Relaxed structures: BAs

Hydrostatic pressure was applied to BAs. The atoms and the lattice relaxed at each pressure.

BAs (P63mc), relaxed in r2SCAN-L (VASP):
{"group": "P6_3mc", "cell": {"a": 3.375, "c": 5.589}, "sites": [["As", "2b", "1/3", "2/3", 0.3743], ["B", "2b", "1/3", "2/3", 0.0001]]}

BAs (P63mc), at 4 GPa, relaxed in r2SCAN (VASP):
{"group": "P6_3mc", "cell": {"a": 3.337, "c": 5.53}, "sites": [["As", "2b", "1/3", "2/3", 0.3742], ["B", "2b", "1/3", "2/3", 0.0002]]}

BAs (P63mc), at 4 GPa, relaxed in PBEsol (VASP):
{"group": "P6_3mc", "cell": {"a": 3.331, "c": 5.516}, "sites": [["As", "2b", "1/3", "2/3", 0.3742], ["B", "2b", "1/3", "2/3", 0.0002]]}

BAs (P63mc), at 4 GPa, relaxed in r2SCAN-L (VASP):
{"group": "P6_3mc", "cell": {"a": 3.343, "c": 5.538}, "sites": [["As", "2b", "1/3", "2/3", 0.3742], ["B", "2b", "1/3", "2/3", 0.0002]]}

BAs (P63mc), at 8 GPa, relaxed in r2SCAN (VASP):
{"group": "P6_3mc", "cell": {"a": 3.31, "c": 5.487}, "sites": [["As", "2b", "1/3", "2/3", 0.3741], ["B", "2b", "1/3", "2/3", 0.0003]]}

BAs (P63mc), at 8 GPa, relaxed in PBEsol (VASP):
{"group": "P6_3mc", "cell": {"a": 3.304, "c": 5.474}, "sites": [["As", "2b", "1/3", "2/3", 0.3741], ["B", "2b", "1/3", "2/3", 0.0003]]}

BAs (P63mc), at 8 GPa, relaxed in r2SCAN-L (VASP):
{"group": "P6_3mc", "cell": {"a": 3.315, "c": 5.494}, "sites": [["As", "2b", "1/3", "2/3", 0.3741], ["B", "2b", "1/3", "2/3", 0.0003]]}

BAs (P63mc), at 12 GPa, relaxed in r2SCAN (VASP):
{"group": "P6_3mc", "cell": {"a": 3.286, "c": 5.448}, "sites": [["As", "2b", "1/3", "2/3", 0.374], ["B", "2b", "1/3", "2/3", 0.0004]]}

BAs (P63mc), at 12 GPa, relaxed in PBEsol (VASP):
{"group": "P6_3mc", "cell": {"a": 3.279, "c": 5.435}, "sites": [["As", "2b", "1/3", "2/3", 0.374], ["B", "2b", "1/3", "2/3", 0.0004]]}

BAs (P63mc), at 12 GPa, relaxed in r2SCAN-L (VASP):
{"group": "P6_3mc", "cell": {"a": 3.29, "c": 5.454}, "sites": [["As", "2b", "1/3", "2/3", 0.374], ["B", "2b", "1/3", "2/3", 0.0004]]}

BAs (P63mc), at 16 GPa, relaxed in r2SCAN (VASP):
{"group": "P6_3mc", "cell": {"a": 3.263, "c": 5.412}, "sites": [["As", "2b", "1/3", "2/3", 0.3739], ["B", "2b", "1/3", "2/3", 0.0005]]}

BAs (P63mc), at 16 GPa, relaxed in PBEsol (VASP):
{"group": "P6_3mc", "cell": {"a": 3.256, "c": 5.399}, "sites": [["As", "2b", "1/3", "2/3", 0.3739], ["B", "2b", "1/3", "2/3", 0.0005]]}

BAs (P63mc), at 16 GPa, relaxed in r2SCAN-L (VASP):
{"group": "P6_3mc", "cell": {"a": 3.267, "c": 5.417}, "sites": [["As", "2b", "1/3", "2/3", 0.3739], ["B", "2b", "1/3", "2/3", 0.0005]]}
